Relaxed structures: GaSe

A uniaxial stress strained GaSe along [0001]. Positive strain is tensile. The atoms and the rest of the lattice relaxed, so that the only stress is the imposed one.

GaSe (P63/mmc), -1% uniaxial strain along [0001], relaxed in HSE06+D3 (VASP):
{"group": "P6_3/mmc", "cell": {"a": 3.762, "c": 16.221}, "sites": [["Ga", "4f", "1/3", "2/3", 0.1746], ["Se", "4f", "1/3", "2/3", 0.6038]]}

GaSe (P63/mmc), -1% uniaxial strain along [0001], relaxed in rev-vdW-DF2 (VASP):
{"group": "P6_3/mmc", "cell": {"a": 3.792, "c": 15.937}, "sites": [["Ga", "4f", "1/3", "2/3", 0.1732], ["Se", "4f", "1/3", "2/3", 0.5994]]}

GaSe (P63/mmc), -1% uniaxial strain along [0001], relaxed in r2SCAN+D3(BJ) (VASP):
{"group": "P6_3/mmc", "cell": {"a": 3.757, "c": 15.9}, "sites": [["Ga", "4f", "1/3", "2/3", 0.1737], ["Se", "4f", "1/3", "2/3", 0.6013]]}

GaSe (P63/mmc), -0.5% uniaxial strain along [0001], relaxed in HSE06+D3 (VASP):
{"group": "P6_3/mmc", "cell": {"a": 3.761, "c": 16.303}, "sites": [["Ga", "4f", "1/3", "2/3", 0.1749], ["Se", "4f", "1/3", "2/3", 0.6043]]}

GaSe (P63/mmc), -0.5% uniaxial strain along [0001], relaxed in rev-vdW-DF2 (VASP):
{"group": "P6_3/mmc", "cell": {"a": 3.791, "c": 16.018}, "sites": [["Ga", "4f", "1/3", "2/3", 0.1736], ["Se", "4f", "1/3", "2/3", 0.5999]]}

GaSe (P63/mmc), -0.5% uniaxial strain along [0001], relaxed in r2SCAN+D3(BJ) (VASP):
{"group": "P6_3/mmc", "cell": {"a": 3.755, "c": 15.98}, "sites": [["Ga", "4f", "1/3", "2/3", 0.174], ["Se", "4f", "1/3", "2/3", 0.6018]]}

GaSe (P63/mmc), +0.5% uniaxial strain along [0001], relaxed in HSE06+D3 (VASP):
{"group": "P6_3/mmc", "cell": {"a": 3.763, "c": 16.467}, "sites": [["Ga", "4f", "1/3", "2/3", 0.1756], ["Se", "4f", "1/3", "2/3", 0.6057]]}

GaSe (P63/mmc), +0.5% uniaxial strain along [0001], relaxed in rev-vdW-DF2 (VASP):
{"group": "P6_3/mmc", "cell": {"a": 3.788, "c": 16.179}, "sites": [["Ga", "4f", "1/3", "2/3", 0.1742], ["Se", "4f", "1/3", "2/3", 0.6011]]}

GaSe (P63/mmc), +0.5% uniaxial strain along [0001], relaxed in r2SCAN+D3(BJ) (VASP):
{"group": "P6_3/mmc", "cell": {"a": 3.753, "c": 16.14}, "sites": [["Ga", "4f", "1/3", "2/3", 0.1746], ["Se", "4f", "1/3", "2/3", 0.6029]]}

GaSe (P63/mmc), +1% uniaxial strain along [0001], relaxed in HSE06+D3 (VASP):
{"group": "P6_3/mmc", "cell": {"a": 3.758, "c": 16.549}, "sites": [["Ga", "4f", "1/3", "2/3", 0.176], ["Se", "4f", "1/3", "2/3", 0.6062]]}

GaSe (P63/mmc), +1% uniaxial strain along [0001], relaxed in rev-vdW-DF2 (VASP):
{"group": "P6_3/mmc", "cell": {"a": 3.786, "c": 16.259}, "sites": [["Ga", "4f", "1/3", "2/3", 0.1745], ["Se", "4f", "1/3", "2/3", 0.6017]]}

GaSe (P63/mmc), +1% uniaxial strain along [0001], relaxed in r2SCAN+D3(BJ) (VASP):
{"group": "P6_3/mmc", "cell": {"a": 3.752, "c": 16.221}, "sites": [["Ga", "4f", "1/3", "2/3", 0.175], ["Se", "4f", "1/3", "2/3", 0.6035]]}

GaSe (P63/mmc), +1% uniaxial strain along [0001], other dimensions held, relaxed in HSE06+D3 (VASP):
{"group": "P6_3/mmc", "cell": {"a": 3.76, "c": 16.549}, "sites": [["Ga", "4f", "1/3", "2/3", 0.1759], ["Se", "4f", "1/3", "2/3", 0.6062]]}

GaSe (P63/mmc), +1% uniaxial strain along [0001], other dimensions held, relaxed in rev-vdW-DF2 (VASP):
{"group": "P6_3/mmc", "cell": {"a": 3.789, "c": 16.259}, "sites": [["Ga", "4f", "1/3", "2/3", 0.1745], ["Se", "4f", "1/3", "2/3", 0.6017]]}

GaSe (P63/mmc), +1% uniaxial strain along [0001], other dimensions held, relaxed in r2SCAN+D3(BJ) (VASP):
{"group": "P6_3/mmc", "cell": {"a": 3.754, "c": 16.221}, "sites": [["Ga", "4f", "1/3", "2/3", 0.175], ["Se", "4f", "1/3", "2/3", 0.6036]]}
